Computed properties of Na2BiInSe4 (P2/m)

The starting structure is a calculated one from the Alexandria database (agm004762033).

r2SCAN: meta-GGA DFT (our DFT code), gave the structure
PBEsol: plane-wave DFT (our DFT code), relaxed for itself
PET-OMat-S: machine-learned potential, relaxed for itself
HSE06: hybrid DFT (our DFT code), relaxed for itself

Computing times, on virtual CPUs of a shared AMD EPYC server
Method | k-points | One run
r2SCAN (our DFT code) | 4×6×4 | 59 s on 1 CPU
r2SCAN (VASP) | 4×6×4 | not given
PBEsol (our DFT code) | 4×6×4 | 44 s on 1 CPU
TM (VASP) | 4×6×4 | not given
r2SCAN+rVV10 (our DFT code) | 4×6×4 | 40 s on 1 CPU
HSE06 (our DFT code) | 2×3×2 | 42 s on 1 CPU
HSE06 (VASP) | 2×3×2 | not given
PET-OMat-S | n/a | under 1 s on 1 CPU
One run is the wall time to compute the 8-atom cell from scratch, at fixed geometry with those k-points, plus any analysis of its bands, orbitals and charges, which differs between methods. Semilocal runs correct the energies, forces and stresses of HSE06 (our DFT code) and HSE06 (VASP) for a coarse k-mesh, and a single run's time leaves them out.

Monoclinic, P2/m (No. 10), with a = 7.120 Å, b = 4.098 Å, c = 7.400 Å, β = 108.6°
Na 1a (0, 0, 0), 1e (1/2, 1/2, 0)
Se 2m (0.259, 0, 0.735), 2n (0.272, 1/2, 0.274)
In 1g (1/2, 0, 1/2)
Bi 1f (0, 1/2, 1/2)

Na has 6 Se at 2.97 to 3.09 Å; In has 6 Se at 2.80 to 2.81 Å; Bi has 6 Se at 2.93 Å.

Property | r2SCAN | PBEsol | PET-OMat-S | HSE06
Formation energy (eV/atom) | −0.918 | −0.752 | −0.756 | −0.843
Bulk modulus (GPa) | n/a | 39 | 35 | n/a
Shear modulus (GPa) | n/a | 23 | 20 | n/a

At 0 K, PBEsol finds no imaginary vibration at the zone centre.